Relaxed structures: Sr2Ta2O7

In Sr2Ta2O7, a fraction x of the Sr atoms was replaced by Pb. Every composition used one cell of 11 atoms with 2 of these sites, and the atoms and the lattice relaxed.

Sr2Ta2O7 (C2/m), relaxed in HSE06 (VASP):
{"group": "C2/m", "cell": {"a": 6.792, "b": 10.376, "c": 5.709, "beta": 101.8}, "sites": [["O", "2c", 0, 0, 0.5], ["O", "4i", 0.0649, 0.5, 0.3039], ["O", "8j", 0.2219, 0.1485, 0.2126], ["Sr", "4g", 0, 0.3141, 0], ["Ta", "4i", 0.2484, 0.5, 0.6083]]}

SrPbTa2O7 (C2), relaxed in PBEsol (VASP):
{"group": "C2", "cell": {"a": 6.691, "b": 10.324, "c": 5.819, "beta": 102.01}, "sites": [["O", "2b", 0, 0.0033, 0.5], ["O", "4c", 0.0616, 0.5052, 0.3077], ["O", "4c", 0.2143, 0.1476, 0.2002], ["O", "4c", 0.2201, 0.8473, 0.222], ["Pb", "2a", 0, 0.3115, 0], ["Sr", "2a", 0, 0.6832, 0], ["Ta", "4c", 0.2468, 0.5008, 0.611]]}

SrPbTa2O7 (C2), relaxed in r2SCAN (VASP):
{"group": "C2", "cell": {"a": 6.734, "b": 10.367, "c": 5.831, "beta": 102.27}, "sites": [["O", "2b", 0, 0.0038, 0.5], ["O", "4c", 0.0626, 0.5058, 0.3089], ["O", "4c", 0.2141, 0.1467, 0.2003], ["O", "4c", 0.2211, 0.8476, 0.2256], ["Pb", "2a", 0, 0.3107, 0], ["Sr", "2a", 0, 0.6836, 0], ["Ta", "4c", 0.2482, 0.501, 0.6099]]}
